Ru3Co6Ag5 (P3m1)

This crystal was modelled from Ru3Co6Cu5 (P3m1; itself made from Co by substitution) by replacing Cu by Ag.

How was it computed?
Structure relaxed by PBEsol in the program VASP. Relaxed separately: the machine-learned potential SevenNet-0.

Computing times, on virtual CPUs of a shared server
Method | k-points | One run
PBEsol (VASP) | 14×14×1 | 3.5 min on 16 CPUs
SevenNet-0 | n/a | under 1 s on 1 CPU
One run is the wall time to compute the 14-atom cell from scratch, at fixed geometry with those k-points, plus any analysis of its bands, orbitals and charges, which differs between methods.

The density of states is a broadened average over interpolated bands, and can be 20% or more from the value at the Fermi level itself. The spins were started parallel, and another order may lie lower.

What does the calculation predict?
Formation energy (eV/atom): PBEsol gives 0.281, SevenNet-0 gives 0.248
Spin moment per atom (μB): PBEsol gives 0.61
Volume per atom (Å³): PBEsol gives 13.31, SevenNet-0 gives 14.16
Bulk modulus (GPa): SevenNet-0 gives 144
Density of states within 0.4 eV of E_F (states/eV per atom): PBEsol gives 0.99

It has no band gap in PBEsol, and the states at the Fermi level are mainly Co d and Ru d.

What is known of its stability?
At 0 K, SevenNet-0 finds no imaginary vibration at the zone centre. In PBEsol it is unstable against its elements.

Where are the atoms?
Trigonal, P3m1 (No. 156), with a = 2.667 Å, c = 30.256 Å
Co 1c (2/3, 1/3, 0.1128), 1c (2/3, 1/3, 0.2428), 1b (1/3, 2/3, 0.6117), 1b (1/3, 2/3, 0.7606), 1c (2/3, 1/3, 0.8212), 1b (1/3, 2/3, 0.8819)
Ag 1b (1/3, 2/3, 0.0387), 1c (2/3, 1/3, 0.3865), 1b (1/3, 2/3, 0.4687), 1c (2/3, 1/3, 0.6862), 1c (2/3, 1/3, 0.9562)
Ru 1b (1/3, 2/3, 0.1771), 1b (1/3, 2/3, 0.3067), 1c (2/3, 1/3, 0.5489)